Relaxed structures: LuTaO4

A uniaxial stress strained LuTaO4 along [001]. Positive strain is tensile. The atoms and the rest of the lattice relaxed, so that the only stress is the imposed one.

LuTaO4 (Cmc21), +1% uniaxial strain along [001], relaxed in r2SCAN (VASP):
{"group": "Cmc2_1", "cell": {"a": 3.812, "b": 15.276, "c": 5.414}, "sites": [["Lu", "4a", 0, 0.1981, 0.0318], ["O", "4a", 0, 0.1013, 0.3987], ["O", "4a", 0, 0.298, 0.7412], ["O", "4a", 0, 0.3324, 0.2417], ["O", "4a", 0, 0.4796, 0.6358], ["Ta", "4a", 0, 0.4146, 0.9648]]}

LuTaO4 (Cmc21), +1% uniaxial strain along [001], relaxed in PBEsol (VASP):
{"group": "Cmc2_1", "cell": {"a": 3.803, "b": 15.307, "c": 5.395}, "sites": [["Lu", "4a", 0, 0.2, 0.0326], ["O", "4a", 0, 0.1024, 0.3957], ["O", "4a", 0, 0.298, 0.7394], ["O", "4a", 0, 0.3312, 0.2415], ["O", "4a", 0, 0.4817, 0.6411], ["Ta", "4a", 0, 0.414, 0.9637]]}

LuTaO4 (Cmc21), +2% uniaxial strain along [001], relaxed in r2SCAN (VASP):
{"group": "Cmc2_1", "cell": {"a": 3.805, "b": 15.231, "c": 5.467}, "sites": [["Lu", "4a", 0, 0.1981, 0.0322], ["O", "4a", 0, 0.1011, 0.398], ["O", "4a", 0, 0.2979, 0.7414], ["O", "4a", 0, 0.3326, 0.2399], ["O", "4a", 0, 0.4798, 0.6373], ["Ta", "4a", 0, 0.4147, 0.9651]]}

LuTaO4 (Cmc21), +2% uniaxial strain along [001], relaxed in PBEsol (VASP):
{"group": "Cmc2_1", "cell": {"a": 3.797, "b": 15.269, "c": 5.448}, "sites": [["Lu", "4a", 0, 0.2001, 0.0335], ["O", "4a", 0, 0.1022, 0.3946], ["O", "4a", 0, 0.2979, 0.7397], ["O", "4a", 0, 0.3314, 0.2396], ["O", "4a", 0, 0.4819, 0.6427], ["Ta", "4a", 0, 0.4142, 0.9638]]}

LuTaO4 (Cmc21), +3% uniaxial strain along [001], relaxed in r2SCAN (VASP):
{"group": "Cmc2_1", "cell": {"a": 3.801, "b": 15.184, "c": 5.521}, "sites": [["Lu", "4a", 0, 0.1983, 0.0352], ["O", "4a", 0, 0.1007, 0.3961], ["O", "4a", 0, 0.2976, 0.7424], ["O", "4a", 0, 0.333, 0.2377], ["O", "4a", 0, 0.4797, 0.6374], ["Ta", "4a", 0, 0.415, 0.9651]]}

LuTaO4 (Cmc21), +3% uniaxial strain along [001], relaxed in PBEsol (VASP):
{"group": "Cmc2_1", "cell": {"a": 3.791, "b": 15.227, "c": 5.501}, "sites": [["Lu", "4a", 0, 0.2003, 0.035], ["O", "4a", 0, 0.1019, 0.3937], ["O", "4a", 0, 0.2978, 0.7402], ["O", "4a", 0, 0.3316, 0.2374], ["O", "4a", 0, 0.482, 0.6437], ["Ta", "4a", 0, 0.4145, 0.964]]}

LuTaO4 (Cmc21), +3% uniaxial strain along [001], other dimensions held, relaxed in r2SCAN (VASP):
{"group": "Cmc2_1", "cell": {"a": 3.819, "b": 15.31, "c": 5.521}, "sites": [["Lu", "4a", 0, 0.2, 0.035], ["O", "4a", 0, 0.1011, 0.3961], ["O", "4a", 0, 0.2983, 0.7407], ["O", "4a", 0, 0.3321, 0.2356], ["O", "4a", 0, 0.482, 0.6426], ["Ta", "4a", 0, 0.4149, 0.9641]]}

LuTaO4 (Cmc21), +3% uniaxial strain along [001], other dimensions held, relaxed in PBEsol (VASP):
{"group": "Cmc2_1", "cell": {"a": 3.811, "b": 15.338, "c": 5.501}, "sites": [["Lu", "4a", 0, 0.2016, 0.4648], ["O", "4a", 0, 0.1021, 0.1067], ["O", "4a", 0, 0.2984, 0.7612], ["O", "4a", 0, 0.3308, 0.2646], ["O", "4a", 0, 0.4843, 0.8513], ["Ta", "4a", 0, 0.4142, 0.5373]]}
